Crystal record: Zr3TiSe8 (P-3m1)

This crystal was built from TiSe2 (P-3m1) by replacing 75% of the Ti by Zr in an ordered pattern.

Structure relaxed by r2SCAN+D3(BJ) in the program VASP. Also run on that structure: the hybrid HSE06+D3(BJ) (VASP) and OFR2 (VASP). Relaxed separately: rev-vdW-DF2 (Quantum ESPRESSO).

Computing times, on virtual CPUs of a shared Intel Xeon server
Method | k-points | One run
r2SCAN+D3(BJ) (VASP) | 5×5×5 | not given
r2SCAN+D3(BJ) (GPAW) | 5×5×5 | 13 min on 6 CPUs
rev-vdW-DF2 (Quantum ESPRESSO) | 5×5×5 | not given
OFR2 (VASP) | 5×5×5 | not given
HSE06+D3(BJ) (VASP) | 3×3×3 | not given
HSE12 (VASP) | 3×3×3 | not given
One run is the wall time to compute the 12-atom cell from scratch, at fixed geometry with those k-points, plus any analysis of its bands, orbitals and charges, which differs between methods.

OFR2 is an orbital-free form of r2SCAN, made for metals, which takes the density's Laplacian in place of the kinetic energy density. OFR2 typically makes a semiconductor's gap 1.0 eV too narrow. The density of states is a broadened average over interpolated bands, and can be 20% or more from the value at the Fermi level itself.

Trigonal, P-3m1 (No. 164), with a = 7.461 Å, c = 6.123 Å
Zr 3e (0, 1/2, 0)
Ti 1a (0, 0, 0)
Se 6i (0.1607, 0.3214, 0.252), 2d (2/3, 1/3, 0.260)

Property | Method and value
Band gap (eV) | r2SCAN+D3(BJ) gives 0.27, HSE06+D3(BJ) gives 0.67, rev-vdW-DF2 gives 0.00, OFR2 gives 0.16
Formation energy (eV/atom) | r2SCAN+D3(BJ) gives −1.496, rev-vdW-DF2 gives −1.304
Volume per atom (Å³) | r2SCAN+D3(BJ) gives 24.60, rev-vdW-DF2 gives 24.30
Density of states within 0.4 eV of E_F (states/eV per atom) | rev-vdW-DF2 gives 0.21

The tight-binding model GFN1-xTB disagrees on the density of states within 0.4 eV of E_F, giving 0.90 states/eV per atom.

Its r2SCAN+D3(BJ) energy of mixing from TiSe2 and ZrSe2 in the P-3m1 structure is +15 meV/atom.